Relaxed structures: MnPd2O6

Sheets with different numbers of (0001) layers were taken from layered MnPd2O6, stacked as in the bulk. Each sheet stands free in vacuum, and its atoms and in-plane lattice relaxed.

A sheet of MnPd2O6 (P-31m), 1 layer, spin-polarized, relaxed in r2SCAN+rVV10:
9
Lattice="5.1482 0 0 -2.5741 4.4585 0 0 0 14.9462" pbc="T T F"
O 1.651 0 6.503
O -0.825 1.43 6.503
O 1.749 3.029 6.503
Mn 0 0 7.473
Pd 2.574 1.486 7.473
Pd 0 2.972 7.473
O 3.497 0 8.443
O 0.825 1.43 8.443
O -1.749 3.029 8.443

A sheet of MnPd2O6 (P-31m), 1 layer, spin-polarized, relaxed in rVV10:
9
Lattice="5.2567 0 0 -2.6284 4.5525 0 0 0 14.9462" pbc="T T F"
O 1.678 0 6.494
O -0.839 1.453 6.494
O 1.79 3.1 6.494
Mn 0 0 7.473
Pd 2.628 1.517 7.473
Pd 0 3.035 7.473
O 3.579 0 8.452
O 0.839 1.453 8.452
O -1.79 3.1 8.452

A sheet of MnPd2O6 (P-31m), 2 layers, spin-polarized, relaxed in r2SCAN+rVV10:
18
Lattice="5.1548 0 0 -2.5774 4.4642 0 0 0 19.2005" pbc="T T F"
O 1.653 0 6.48
O -0.827 1.432 6.48
O 1.751 3.033 6.48
Mn 0 0 7.446
Pd 2.577 1.488 7.449
Pd 0 2.976 7.449
O 3.501 0 8.414
O 0.827 1.432 8.414
O -1.751 3.032 8.414
O 1.654 0 10.787
O -0.827 1.432 10.787
O 1.751 3.032 10.787
Mn 0 0 11.754
Pd 2.577 1.488 11.752
Pd 0 2.976 11.752
O 3.502 0 12.721
O 0.827 1.432 12.721
O -1.751 3.033 12.721

A sheet of MnPd2O6 (P-31m), 2 layers, spin-polarized, relaxed in rVV10:
18
Lattice="5.2623 0 0 -2.6312 4.5573 0 0 0 19.2005" pbc="T T F"
O 1.679 0 6.476
O -0.839 1.454 6.476
O 1.792 3.104 6.476
Mn 0 0 7.451
Pd 2.631 1.519 7.455
Pd 0 3.038 7.455
O 3.582 0 8.43
O 0.84 1.455 8.43
O -1.791 3.102 8.43
O 1.68 0 10.771
O -0.84 1.455 10.771
O 1.791 3.102 10.771
Mn 0 0 11.749
Pd 2.631 1.519 11.746
Pd 0 3.038 11.746
O 3.584 0 12.725
O 0.839 1.454 12.725
O -1.792 3.104 12.725
